Crystal record: HfMn2AsP (P4/mmm)

HfMn2AsP was modelled from ZrMn2P2 (I4/mmm) by replacing Zr by Hf, then making a 1 + 1 superlattice of P and As (100) planes (on the ordered crystal's own axes).

Method
We optimised the atoms and lattice with plane-wave r2SCAN in VASP, keeping the symmetry. For comparison we relaxed it with PBEsol (VASP) and the machine-learned potential PET-OMat-S.

Computing times, on virtual CPUs of a shared Intel Xeon server
Method | k-points | One run
r2SCAN (VASP) | 8×8×3 | not given
r2SCAN (GPAW) | 8×8×3 | 3.3 min on 4 CPUs
PBEsol (VASP) | 8×8×3 | not given
OFR2 (VASP) | 8×8×3 | not given
revTPSS (VASP) | 8×8×3 | not given
PET-OMat-S | n/a | under 1 s on 1 CPU
PBEsol+DMFT (w2dynamics) | 10×10×4 | not given
One run is the wall time to compute the 10-atom cell from scratch, at fixed geometry with those k-points, plus any analysis of its bands, orbitals and charges, which differs between methods. DMFT's k-points and times are for primitive cells, which can have fewer atoms, and one run covers its bands and all the iterations of its loop.

The properties listed below are for a state with no moment on Mn. The formation energy's elemental references include antiferromagnetic fcc Mn and orthorhombic P. The density of states is a broadened average over interpolated bands, and can be 20% or more from the value at the Fermi level itself.

Structure
The crystal is tetragonal (P4/mmm). Its primitive cell in extended XYZ format, in Å:
10
Lattice="0 0 -3.8897 0 -3.8897 0 -9.0969 0 0" pbc="T T T"
As -3.315 0 0
As -5.782 0 0
P -7.96 -1.945 -1.945
P -1.137 -1.945 -1.945
Mn -2.159 -1.945 0
Mn -6.938 0 -1.945
Mn -6.938 -1.945 0
Mn -2.159 0 -1.945
Hf 0 0 0
Hf -4.548 -1.945 -1.945

Properties
Property | r2SCAN | PBEsol | PET-OMat-S
Formation energy (eV/atom) | −0.403 | −0.631 | −0.561
Volume per atom (Å³) | 13.76 | 13.62 | 14.08
Bulk modulus (GPa) | n/a | n/a | 185
Density of states within 0.4 eV of E_F (states/eV per atom) | 0.75 | 0.84 | n/a

It has no band gap in r2SCAN, and the states at the Fermi level are mainly Mn d. The hybrid HSE06 in the program VASP has no result, as it failed a test of convergence. Dynamical mean-field theory (PBEsol+DMFT in w2dynamics; U = 6 eV and J = 0.76 eV on Mn d; a static U of 2 eV on As p and 2 eV on P p) describes the paramagnet at 600 K. Such results depend on U and J, and some true Mott insulators stay metals. The paramagnet is a Fermi liquid. It has a mass enhancement of 1.4 and no large unscreened d moment.

Stability
At 0 K, PET-OMat-S finds no imaginary vibration in a supercell of 40 atoms.